Relaxed structures: Pb7SnS6Se2

One point defect at a time was put into Pb7SnS6Se2: Pb vacancy (next to 3 S and 3 Se); O interstitial. The perfect cell has 32 atoms. Its lattice was held, and the atoms relaxed.

Pb7SnS6Se2 (P-1), relaxed in HSE06:
{"group": "P-1", "cell": {"a": 4.245, "b": 7.348, "c": 14.704, "alpha": 99.63, "beta": 90.0, "gamma": 106.79}, "sites": [["Pb", "1b", 0, 0, 0.5], ["Pb", "2i", 0.2497, 0.4997, 0.8782], ["Pb", "2i", 0.254, 0.5077, 0.367], ["Pb", "2i", 0.4998, 0.9997, 0.2443], ["S", "2i", 0.12, 0.2402, 0.6908], ["S", "2i", 0.1261, 0.252, 0.1813], ["S", "2i", 0.378, 0.756, 0.0586], ["Se", "2i", 0.3716, 0.7433, 0.5643], ["Sn", "1a", 0, 0, 0]]}

Pb7SnS6Se2 (P-1), relaxed in PBEsol:
{"group": "P-1", "cell": {"a": 4.197, "b": 7.263, "c": 14.538, "alpha": 99.63, "beta": 90.0, "gamma": 106.79}, "sites": [["Pb", "1b", 0, 0, 0.5], ["Pb", "2i", 0.2475, 0.4954, 0.8779], ["Pb", "2i", 0.2549, 0.5093, 0.3662], ["Pb", "2i", 0.4983, 0.9967, 0.7558], ["S", "2i", 0.1191, 0.2386, 0.691], ["S", "2i", 0.1265, 0.2527, 0.1808], ["S", "2i", 0.3787, 0.7573, 0.0584], ["Se", "2i", 0.3709, 0.7419, 0.5641], ["Sn", "1a", 0, 0, 0]]}

Pb7SnS6Se2 (P-1), relaxed in r2SCAN+rVV10:
{"group": "P-1", "cell": {"a": 4.225, "b": 7.312, "c": 14.632, "alpha": 99.62, "beta": 90.0, "gamma": 106.79}, "sites": [["Pb", "1b", 0, 0, 0.5], ["Pb", "2i", 0.2483, 0.4968, 0.878], ["Pb", "2i", 0.2545, 0.5087, 0.3667], ["Pb", "2i", 0.4989, 0.9979, 0.7558], ["S", "2i", 0.1194, 0.239, 0.6909], ["S", "2i", 0.1264, 0.2525, 0.181], ["S", "2i", 0.3785, 0.7568, 0.0584], ["Se", "2i", 0.3712, 0.7425, 0.5642], ["Sn", "1a", 0, 0, 0]]}

A neutral Pb vacancy (next to 3 S and 3 Se) in Pb7SnS6Se2 (P-1), 32-atom cell, relaxed in HSE06:
31
Lattice="-7.0351 2.1223 0.0025 0 8.4893 0 -4.4717 -2.1223 -14.4768" pbc="T T T"
Sn -11.425 3.99 -14.439
S -6.084 -0.193 -13.798
S -6.139 4.552 -13.684
Pb -8.373 2.061 -12.657
Pb -8.234 6.321 -12.676
S -10.291 8.571 -12.172
S -10.065 4.135 -12.046
Pb -5.121 -0.023 -10.804
Pb -5.178 4.254 -10.845
S -6.993 2.16 -10.119
S -6.899 6.341 -10.085
Pb -8.899 4.219 -9.025
Pb -8.915 8.527 -8.942
Se -3.768 0.016 -8.246
Se -3.788 4.268 -8.218
Pb -5.749 2.123 -7.088
Pb -5.776 6.398 -7.058
Se -7.718 4.274 -6.375
Se -7.737 8.529 -6.352
Pb -2.641 4.268 -5.309
S -4.635 2.232 -4.472
S -4.642 6.292 -4.366
Pb -6.398 4.231 -3.653
Pb -6.35 8.485 -3.556
S -1.422 4.386 -2.692
S -1.234 -0.078 -2.284
Pb -3.194 2.071 -1.847
Pb -3.041 6.374 -1.81
S -5.427 4.004 -0.821
S -5.333 8.822 -0.831
Sn -7.03 10.585 -0.015

A neutral Pb vacancy (next to 3 S and 3 Se) in Pb7SnS6Se2 (P-1), 32-atom cell, relaxed in PBEsol:
31
Lattice="-6.9534 2.0984 0.0027 0 8.3937 0 -4.4193 -2.0984 -14.3128" pbc="T T T"
Sn -11.339 4.158 -14.304
S -6.078 -0.182 -13.6
S -6.054 4.373 -13.521
Pb -8.249 2.094 -12.547
Pb -8.122 6.287 -12.532
S -10.113 8.437 -11.987
S -9.989 4.143 -11.843
Pb -5.028 0.003 -10.707
Pb -5.067 4.199 -10.735
S -6.88 2.12 -9.98
S -6.829 6.283 -9.928
Pb -8.784 4.18 -8.96
Pb -8.79 8.429 -8.919
Se -3.717 0.007 -8.124
Se -3.731 4.218 -8.104
Pb -5.676 2.087 -7.057
Pb -5.723 6.328 -7.019
Se -7.642 4.194 -6.279
Se -7.679 8.444 -6.277
Pb -2.604 4.192 -5.264
S -4.569 2.169 -4.421
S -4.556 6.228 -4.317
Pb -6.343 4.177 -3.591
Pb -6.288 8.403 -3.563
S -1.401 4.292 -2.603
S -1.224 -0.087 -2.284
Pb -3.179 2.073 -1.819
Pb -3.105 6.299 -1.814
S -5.299 3.968 -0.807
S -5.29 8.598 -0.799
Sn -6.955 10.483 -0.014

A neutral Pb vacancy (next to 3 S and 3 Se) in Pb7SnS6Se2 (P-1), 32-atom cell, relaxed in r2SCAN:
31
Lattice="-7.0405 2.1243 0.0018 0 8.4973 0 -4.4766 -2.1243 -14.4882" pbc="T T T"
Sn -11.436 4.003 -14.451
S -6.097 -0.184 -13.8
S -6.149 4.545 -13.691
Pb -8.358 2.068 -12.675
Pb -8.245 6.331 -12.682
S -10.285 8.58 -12.171
S -10.075 4.142 -12.053
Pb -5.17 4.255 -10.862
Pb -5.121 -0.021 -10.809
S -6.993 2.161 -10.128
S -6.904 6.347 -10.083
Pb -8.909 4.225 -9.031
Pb -8.924 8.534 -8.963
Se -3.772 0.015 -8.236
Se -3.792 4.273 -8.226
Pb -5.756 2.121 -7.098
Pb -5.787 6.407 -7.067
Se -7.736 4.269 -6.372
Se -7.753 8.544 -6.356
Pb -2.643 4.268 -5.314
S -4.633 2.223 -4.479
S -4.637 6.308 -4.371
Pb -6.408 4.233 -3.653
Pb -6.356 8.493 -3.565
S -1.427 4.385 -2.691
S -1.244 -0.077 -2.301
Pb -3.194 2.075 -1.856
Pb -3.068 6.378 -1.812
S -5.423 4.018 -0.829
S -5.333 8.817 -0.833
Sn -7.037 10.593 -0.017

A neutral Pb vacancy (next to 3 S and 3 Se) in Pb7SnS6Se2 (P-1), 32-atom cell, relaxed in r2SCAN+rVV10:
31
Lattice="-7.0006 2.1124 0.0018 0 8.4496 0 -4.4512 -2.1124 -14.4064" pbc="T T T"
Sn -11.392 4.049 -14.384
S -6.081 -0.186 -13.705
S -6.107 4.483 -13.606
Pb -8.298 2.078 -12.623
Pb -8.192 6.312 -12.611
S -10.208 8.524 -12.09
S -10.027 4.135 -11.958
Pb -5.074 -0.01 -10.751
Pb -5.116 4.231 -10.807
S -6.939 2.146 -10.062
S -6.862 6.316 -10.004
Pb -8.853 4.204 -8.996
Pb -8.866 8.486 -8.941
Se -3.744 0.011 -8.165
Se -3.766 4.25 -8.165
Pb -5.723 2.103 -7.082
Pb -5.764 6.372 -7.047
Se -7.703 4.227 -6.324
Se -7.729 8.507 -6.317
Pb -2.624 4.233 -5.295
S -4.598 2.189 -4.455
S -4.592 6.281 -4.347
Pb -6.377 4.206 -3.632
Pb -6.327 8.451 -3.566
S -1.417 4.341 -2.646
S -1.242 -0.08 -2.3
Pb -3.187 2.07 -1.849
Pb -3.093 6.34 -1.814
S -5.378 4 -0.82
S -5.315 8.726 -0.814
Sn -7.002 10.537 -0.019

A neutral O interstitial in Pb7SnS6Se2 (P-1), 32-atom cell, relaxed in HSE06:
33
Lattice="-7.0351 2.1223 0.0025 0 8.4893 0 -4.4717 -2.1223 -14.4768" pbc="T T T"
S -6.391 0.194 -13.608
S -6.251 4.107 -13.553
Pb -8.274 2.151 -12.726
Pb -8.338 6.437 -12.706
S -10.158 8.454 -11.889
S -10.168 4.397 -11.759
Pb -5.138 0.106 -11.002
Pb -5.052 4.277 -10.949
S -6.96 6.514 -10.095
S -6.93 2.143 -10.001
Pb -8.888 4.347 -9.219
Pb -8.866 8.566 -9.19
Se -3.739 0.116 -8.258
Se -3.771 4.306 -8.111
Pb -5.775 6.519 -7.391
Pb -5.755 2.192 -7.259
Se -7.605 4.307 -6.313
Se -7.787 8.553 -6.337
Pb -2.65 0.123 -5.457
Pb -2.59 4.224 -5.352
O -4.706 7.21 -5.261
S -4.585 2.187 -4.454
S -4.471 6.023 -4.158
Pb -6.457 8.544 -3.586
Pb -6.541 4.16 -3.514
S -1.301 -0.175 -2.687
S -1.346 4.318 -2.537
Pb -3.278 2.166 -1.784
Pb -3.121 6.444 -1.651
S -5.116 4.076 -0.88
S -5.204 8.649 -0.849
Sn -6.854 2.117 -0.029
Sn -0.169 4.287 -0.021

A neutral O interstitial in Pb7SnS6Se2 (P-1), 32-atom cell, relaxed in PBEsol:
33
Lattice="-6.9534 2.0984 0.0027 0 8.3937 0 -4.4193 -2.0984 -14.3128" pbc="T T T"
Sn -11.353 0.058 -14.307
S -6.245 0.031 -13.5
S -6.196 4.171 -13.39
Pb -8.16 2.134 -12.569
Pb -8.176 6.357 -12.598
S -10.033 4.24 -11.72
S -10.057 8.412 -11.748
Pb -5.003 0.076 -10.88
Pb -4.979 4.237 -10.817
S -6.845 6.365 -9.964
S -6.836 2.13 -9.895
Pb -8.741 4.267 -9.119
Pb -8.748 8.453 -9.11
Se -3.685 0.065 -8.153
Se -3.704 4.244 -8.049
Pb -5.704 6.419 -7.301
Pb -5.657 2.142 -7.182
Se -7.548 4.216 -6.271
Se -7.687 8.459 -6.285
Pb -2.629 0.127 -5.335
Pb -2.524 4.179 -5.306
O -4.79 7.231 -5.108
S -4.512 2.164 -4.409
S -4.404 5.955 -4.132
Pb -6.495 4.16 -3.452
Pb -6.413 8.494 -3.55
S -1.361 -0.058 -2.578
S -1.304 4.22 -2.558
Pb -3.247 2.165 -1.768
Pb -3.178 6.377 -1.603
S -5.131 8.432 -0.853
S -5.136 4.154 -0.828
Sn -0.025 4.262 -0.037

A neutral O interstitial in Pb7SnS6Se2 (P-1), 32-atom cell, relaxed in r2SCAN:
33
Lattice="-7.0405 2.1243 0.0018 0 8.4973 0 -4.4766 -2.1243 -14.4882" pbc="T T T"
S -6.38 0.186 -13.632
S -6.258 4.114 -13.563
Pb -8.284 2.159 -12.728
Pb -8.328 6.435 -12.726
S -10.17 8.463 -11.908
S -10.163 4.391 -11.781
Pb -5.126 0.101 -11.014
Pb -5.058 4.284 -10.952
S -6.956 6.511 -10.112
S -6.935 2.145 -10.01
Pb -8.886 4.346 -9.225
Pb -8.874 8.573 -9.194
Se -3.741 0.111 -8.269
Se -3.773 4.309 -8.119
Pb -5.779 6.519 -7.397
Pb -5.758 2.19 -7.255
Se -7.614 4.315 -6.314
Se -7.794 8.56 -6.347
Pb -2.652 0.126 -5.447
Pb -2.597 4.233 -5.35
O -4.724 7.24 -5.269
S -4.587 2.188 -4.461
S -4.491 6.04 -4.159
Pb -6.461 8.544 -3.593
Pb -6.564 4.172 -3.502
S -1.321 -0.172 -2.692
S -1.342 4.319 -2.544
Pb -3.275 2.161 -1.791
Pb -3.151 6.459 -1.641
S -5.127 4.082 -0.876
S -5.202 8.653 -0.858
Sn -6.864 2.127 -0.018
Sn -0.165 4.288 -0.025

A neutral O interstitial in Pb7SnS6Se2 (P-1), 32-atom cell, relaxed in r2SCAN+rVV10:
33
Lattice="-7.0006 2.1124 0.0018 0 8.4496 0 -4.4512 -2.1124 -14.4064" pbc="T T T"
S -6.323 0.141 -13.569
S -6.217 4.119 -13.486
Pb -8.254 6.407 -12.667
Pb -8.231 2.144 -12.65
S -10.105 4.335 -11.753
S -10.11 8.432 -11.827
Pb -5.065 0.094 -10.958
Pb -5.022 4.263 -10.879
S -6.909 6.453 -10.063
S -6.893 2.138 -9.956
Pb -8.817 4.315 -9.175
Pb -8.82 8.519 -9.147
Se -3.713 0.104 -8.218
Se -3.749 4.282 -8.078
Pb -5.745 6.475 -7.362
Pb -5.72 2.169 -7.208
Se -7.585 4.29 -6.294
Se -7.752 8.511 -6.307
Pb -2.636 0.125 -5.403
Pb -2.584 4.216 -5.306
O -4.712 7.219 -5.249
S -4.563 2.176 -4.437
S -4.481 6.025 -4.131
Pb -6.426 8.491 -3.571
Pb -6.545 4.158 -3.478
S -1.319 -0.153 -2.636
S -1.337 4.284 -2.546
Pb -3.262 2.154 -1.782
Pb -3.165 6.418 -1.612
S -5.12 4.09 -0.87
S -5.18 8.577 -0.853
Sn -6.886 2.125 -0.019
Sn -0.11 4.275 -0.023
